Monoclinic Ca2WTiO6 from first principles

Ca2WTiO6 was modelled from Sr2WTiO6 (C2/m) by replacing Sr by Ca.

How was it computed?
The geometry is from r2SCAN (our DFT code, 500 eV cutoff) under symmetry constraints. Values from the hybrid HSE06 (our DFT code) and PBEsol (our DFT code) follow a separate relaxation.

Computing times, on virtual CPUs of a shared AMD EPYC server
Method | k-points | One run
r2SCAN (our DFT code) | 7×7×7 | 80 s on 1 CPU
r2SCAN (VASP) | 7×7×7 | not given
PBEsol (our DFT code) | 7×7×7 | 47 s on 1 CPU
r2SCAN+rVV10 (our DFT code) | 7×7×7 | 56 s on 1 CPU
HSE06 (our DFT code) | 7×7×7 | 67 s on 6 CPUs
HISS (our DFT code) | 7×7×7 | 3.7 min on 6 CPUs
RPA@r2SCAN (VASP) | n/a | not given
PBEsol+DMFT (w2dynamics) | 8×8×8 | not given
One run is the wall time to compute the 10-atom cell from scratch, at fixed geometry with those k-points, plus any analysis of its bands, orbitals and charges, which differs between methods. The RPA's time for a cell covers about twenty starts of its program, on the primitive cell and several k-meshes, which count as one run. DMFT's k-points and times are for primitive cells, which can have fewer atoms, and one run covers its bands and all the iterations of its loop.

HSE06 tends to make a metal's bands too wide and its moments too large, so a GGA is often nearer to measurement. The density of states is a broadened average over interpolated bands, and can be 20% or more from the value at the Fermi level itself.

Where are the atoms?
data_Ca2WTiO6
_symmetry_space_group_name_H-M 'C2/m'
_symmetry_Int_Tables_number 12
_cell_length_a 9.446
_cell_length_b 5.491
_cell_length_c 5.497
_cell_angle_alpha 90
_cell_angle_beta 125.57
_cell_angle_gamma 90
loop_
_atom_site_label
_atom_site_fract_x
_atom_site_fract_y
_atom_site_fract_z
O1 0.2515 0 0.3346
O2 0.455 0.2494 0.2061
Ti1 0 0 0
Ca1 0.75 0 0.2367
W1 0 0.5 0.5

What does the calculation predict?
Property | Method and value
Formation energy (eV/atom) | r2SCAN gives −2.997, HSE06 gives −2.762, PBEsol gives −2.850
Volume per atom (Å³) | r2SCAN gives 11.60, HSE06 gives 11.53, PBEsol gives 11.47
Bulk modulus (GPa) | HSE06 gives 195, PBEsol gives 189
Density of states at E_F (states/eV per atom) | r2SCAN gives 0.34, HSE06 gives 0.28, PBEsol gives 0.34
Shear modulus (GPa) | HSE06 gives 82, PBEsol gives 81
Debye temperature from elasticity (K) | HSE06 gives 550, PBEsol gives 547

It has no band gap in r2SCAN, and the states at the Fermi level are mainly W d and Ti d. It has none in HSE06 or HISS either. Dynamical mean-field theory (PBEsol+DMFT in w2dynamics; U = 4.6 eV and J = 0.57 eV on Ti d; a static U of 8 eV on O p) describes the paramagnet at 600 K. Such results depend on U and J, and some true Mott insulators stay metals. The paramagnet is a Fermi liquid. It has a mass enhancement of 1.1 and no large unscreened d moment.

What is known of its stability?
At 0 K, PBEsol finds no imaginary vibration at the zone centre, though the machine-learned potential PET-OMat-S finds it unstable, with imaginary vibration at the zone centre (down to 327i cm⁻¹). The RPA's numerical error is about 5 meV per atom in a crystal with a clear gap and 15 in one without, or at times three times that, so it doesn't resolve smaller differences. In RPA@r2SCAN (VASP), at the r2SCAN geometry, this crystal's formation energy from the elements is −2.923 eV/atom.